Relaxed structures: Cd5Se2Te3

In Cd5Se2Te3, every Cd atom was replaced by Zn or Hg. Each began in the structure of Cd5Se2Te3, and the atoms and the lattice relaxed within its symmetry.

Cd5Se2Te3 (R3m), relaxed in r2SCAN (our DFT code):
{"group": "R3m", "cell": {"a": 4.52, "c": 55.285}, "sites": [["Cd", "3a", 0, 0, 0.0017], ["Cd", "3a", 0, 0, 0.1951], ["Cd", "3a", 0, 0, 0.4049], ["Cd", "3a", 0, 0, 0.5985], ["Cd", "3a", 0, 0, 0.7999], ["Se", "3a", 0, 0, 0.4529], ["Se", "3a", 0, 0, 0.848], ["Te", "3a", 0, 0, 0.0529], ["Te", "3a", 0, 0, 0.2465], ["Te", "3a", 0, 0, 0.6497]]}

Cd5Se2Te3 (R3m), relaxed in PBEsol (VASP):
{"group": "R3m", "cell": {"a": 4.48, "c": 54.787}, "sites": [["Cd", "3a", 0, 0, 0.0017], ["Cd", "3a", 0, 0, 0.1953], ["Cd", "3a", 0, 0, 0.4047], ["Cd", "3a", 0, 0, 0.5986], ["Cd", "3a", 0, 0, 0.7998], ["Se", "3a", 0, 0, 0.4528], ["Se", "3a", 0, 0, 0.8481], ["Te", "3a", 0, 0, 0.0527], ["Te", "3a", 0, 0, 0.2466], ["Te", "3a", 0, 0, 0.6497]]}

Cd5Se2Te3 (R3m), relaxed in AM05 (SIESTA):
{"group": "R3m", "cell": {"a": 4.506, "c": 55.136}, "sites": [["Cd", "3a", 0, 0, 0.0017], ["Cd", "3a", 0, 0, 0.1952], ["Cd", "3a", 0, 0, 0.4048], ["Cd", "3a", 0, 0, 0.5986], ["Cd", "3a", 0, 0, 0.7998], ["Se", "3a", 0, 0, 0.4529], ["Se", "3a", 0, 0, 0.8481], ["Te", "3a", 0, 0, 0.0528], ["Te", "3a", 0, 0, 0.2465], ["Te", "3a", 0, 0, 0.6497]]}

Zn5Se2Te3 (R3m), relaxed in r2SCAN (our DFT code):
{"group": "R3m", "cell": {"a": 4.204, "c": 51.354}, "sites": [["Se", "3a", 0, 0, 0.1522], ["Se", "3a", 0, 0, 0.5474], ["Te", "3a", 0, 0, 0.3502], ["Te", "3a", 0, 0, 0.7533], ["Te", "3a", 0, 0, 0.9471], ["Zn", "3a", 0, 0, 0.2001], ["Zn", "3a", 0, 0, 0.4015], ["Zn", "3a", 0, 0, 0.5952], ["Zn", "3a", 0, 0, 0.8048], ["Zn", "3a", 0, 0, 0.9983]]}

Zn5Se2Te3 (R3m), relaxed in AM05 (SIESTA):
{"group": "R3m", "cell": {"a": 4.23, "c": 51.618}, "sites": [["Se", "3a", 0, 0, 0.1522], ["Se", "3a", 0, 0, 0.5471], ["Te", "3a", 0, 0, 0.3502], ["Te", "3a", 0, 0, 0.7535], ["Te", "3a", 0, 0, 0.9469], ["Zn", "3a", 0, 0, 0.2002], ["Zn", "3a", 0, 0, 0.4016], ["Zn", "3a", 0, 0, 0.5949], ["Zn", "3a", 0, 0, 0.8052], ["Zn", "3a", 0, 0, 0.9983]]}

Hg5Se2Te3 (R3m), relaxed in r2SCAN (our DFT code):
{"group": "R3m", "cell": {"a": 4.543, "c": 55.523}, "sites": [["Hg", "3a", 0, 0, 0.2003], ["Hg", "3a", 0, 0, 0.4012], ["Hg", "3a", 0, 0, 0.5956], ["Hg", "3a", 0, 0, 0.8045], ["Hg", "3a", 0, 0, 0.9982], ["Se", "3a", 0, 0, 0.1519], ["Se", "3a", 0, 0, 0.5475], ["Te", "3a", 0, 0, 0.3503], ["Te", "3a", 0, 0, 0.7531], ["Te", "3a", 0, 0, 0.9474]]}

Hg5Se2Te3 (R3m), relaxed in PBEsol (VASP):
{"group": "R3m", "cell": {"a": 4.507, "c": 55.14}, "sites": [["Hg", "3a", 0, 0, 0.0017], ["Hg", "3a", 0, 0, 0.1956], ["Hg", "3a", 0, 0, 0.4043], ["Hg", "3a", 0, 0, 0.5988], ["Hg", "3a", 0, 0, 0.7997], ["Se", "3a", 0, 0, 0.4525], ["Se", "3a", 0, 0, 0.8482], ["Te", "3a", 0, 0, 0.0525], ["Te", "3a", 0, 0, 0.247], ["Te", "3a", 0, 0, 0.6497]]}

Hg5Se2Te3 (R3m), held on the lattice of Cd5Se2Te3, relaxed in r2SCAN (our DFT code):
{"group": "R3m", "cell": {"a": 4.52, "c": 55.288}, "sites": [["Hg", "3a", 0, 0, 0.0018], ["Hg", "3a", 0, 0, 0.1955], ["Hg", "3a", 0, 0, 0.4045], ["Hg", "3a", 0, 0, 0.5988], ["Hg", "3a", 0, 0, 0.7996], ["Se", "3a", 0, 0, 0.4526], ["Se", "3a", 0, 0, 0.8481], ["Te", "3a", 0, 0, 0.0526], ["Te", "3a", 0, 0, 0.2468], ["Te", "3a", 0, 0, 0.6497]]}

Hg5Se2Te3 (R3m), held on the lattice of Cd5Se2Te3, relaxed in PBEsol (VASP):
{"group": "R3m", "cell": {"a": 4.48, "c": 54.787}, "sites": [["Hg", "3a", 0, 0, 0.2004], ["Hg", "3a", 0, 0, 0.4012], ["Hg", "3a", 0, 0, 0.5956], ["Hg", "3a", 0, 0, 0.8045], ["Hg", "3a", 0, 0, 0.9982], ["Se", "3a", 0, 0, 0.1518], ["Se", "3a", 0, 0, 0.5474], ["Te", "3a", 0, 0, 0.3503], ["Te", "3a", 0, 0, 0.7531], ["Te", "3a", 0, 0, 0.9475]]}
